Computed properties of Sc4CBiPb (Cmcm)

This crystal was derived from Sc4CSb2 (I4/mmm) by replacing Sb by Pb, then replacing 50% of the Pb by Bi in an ordered pattern.

How was it computed?
Our DFT code relaxed the cell in r2SCAN, with our DFT code's soft PAW datasets, plane waves to 500 eV, Gaussian smearing of 0.1 eV. A copy was also relaxed with the hybrid HSE06 (our DFT code) and PBEsol (our DFT code).

Computing times, on virtual CPUs of a shared AMD EPYC server
Method | k-points | One run
r2SCAN (our DFT code) | 5×5×5 | 84 s on 1 CPU
r2SCAN (VASP) | 5×5×5 | not given
PBEsol (our DFT code) | 5×5×5 | 57 s on 1 CPU
r2SCAN+rVV10+SOC (our DFT code) | 5×5×5 | 76 s on 4 CPUs
HISS+SOC (our DFT code) | 5×5×5 | 5.7 min on 16 CPUs
HSE06 (our DFT code) | 5×5×5 | 1.7 min on 8 CPUs
One run is the wall time to compute the 14-atom cell from scratch, at fixed geometry with those k-points, plus any analysis of its bands, orbitals and charges, which differs between methods.

The formation energy's elemental references include diamond-cubic C. HSE06 tends to make a metal's bands too wide and its moments too large, so a GGA is often nearer to measurement. The density of states is a broadened average over interpolated bands, and can be 20% or more from the value at the Fermi level itself.

Where are the atoms?
data_Sc4CBiPb
_symmetry_space_group_name_H-M 'Cmcm'
_symmetry_Int_Tables_number 63
_cell_length_a 6.359
_cell_length_b 15.046
_cell_length_c 6.361
_cell_angle_alpha 90
_cell_angle_beta 90
_cell_angle_gamma 90
loop_
_atom_site_label
_atom_site_fract_x
_atom_site_fract_y
_atom_site_fract_z
C1 0 0.2493 0.75
Sc1 0.25 0.25 0
Sc2 0 0.0981 0.75
Sc3 0 0.6005 0.25
Pb1 0 0.104 0.25
Bi1 0 0.3972 0.25

What does the calculation predict?
Property | r2SCAN | HSE06 | PBEsol
Formation energy (eV/atom) | −0.845 | −0.817 | −0.737
Volume per atom (Å³) | 21.73 | 21.61 | 21.12
Density of states within 0.4 eV of E_F (states/eV per atom) | 0.60 | 0.52 | 0.60

It has no band gap in r2SCAN, and the states at the Fermi level are mainly Sc d. It has none in HISS+SOC or HSE06 either.

What is known of its stability?
At 0 K, the machine-learned potential PET-OMat-S finds no imaginary vibration in a supercell of 56 atoms. Its r2SCAN energy of mixing from Sc4CPb2 and Sc4CBi2 in the I4/mmm structure is −6 meV/atom.